Crystal record: HfTiNi2 (P21/m)

The starting structure is a calculated one from the Alexandria database (agm005702336).

Method
r2SCAN: meta-GGA DFT (our DFT code), gave the structure
HSE06: hybrid DFT (our DFT code), at the r2SCAN geometry
PBEsol: plane-wave DFT (our DFT code), relaxed for itself
MACE-MPA-0: machine-learned potential, relaxed for itself

Computing times, on virtual CPUs of a shared AMD EPYC server
Method | k-points | One run
r2SCAN (our DFT code) | 8×9×6 | 1.8 min on 1 CPU
r2SCAN (VASP) | 8×9×6 | not given
PBEsol (our DFT code) | 8×9×6 | 76 s on 1 CPU
MS1 (VASP) | 8×9×6 | not given
r2SCAN+rVV10 (our DFT code) | 8×9×6 | 1.7 min on 2 CPUs
HSE06 (our DFT code) | 8×9×6 | 70 s on 8 CPUs
HISS (our DFT code) | 8×9×6 | 86 s on 8 CPUs
MACE-MPA-0 | n/a | under 1 s on 1 CPU
One run is the wall time to compute the 8-atom cell from scratch, at fixed geometry with those k-points, plus any analysis of its bands, orbitals and charges, which differs between methods.

The properties listed below are for a state with no moment on Ni. HSE06 tends to make a metal's bands too wide and its moments too large, so a GGA is often nearer to measurement. The density of states is a broadened average over interpolated bands, and can be 20% or more from the value at the Fermi level itself.

Structure
The crystal is monoclinic (P21/m). Its primitive cell in POSCAR format:
HfTiNi2
1.0
5.1519 0 -0.0062
0 4.0028 0
-2.3368 0 5.725
Ti Ni Hf
2 4 2
Direct
0.22 0.75 0.9193
0.78 0.25 0.0807
0.6633 0.75 0.2761
0.3367 0.25 0.7239
0.6748 0.75 0.8246
0.3252 0.25 0.1754
0.2199 0.75 0.4171
0.7801 0.25 0.5829

Properties
Property | Method and value
Formation energy (eV/atom) | r2SCAN gives −0.453, PBEsol gives −0.464, MACE-MPA-0 gives −0.453
Volume per atom (Å³) | r2SCAN gives 14.75, PBEsol gives 14.52, MACE-MPA-0 gives 15.06
Bulk modulus (GPa) | MACE-MPA-0 gives 124
Density of states at E_F (states/eV per atom) | r2SCAN gives 0.61, HSE06 gives 0.44, PBEsol gives 0.78
Highest phonon at Γ (cm⁻¹) | PBEsol gives 256, MACE-MPA-0 gives 207

It has no band gap in r2SCAN. It has none in HSE06 or HISS either.

Stability
At 0 K, PBEsol finds almost no stiffness against one strain.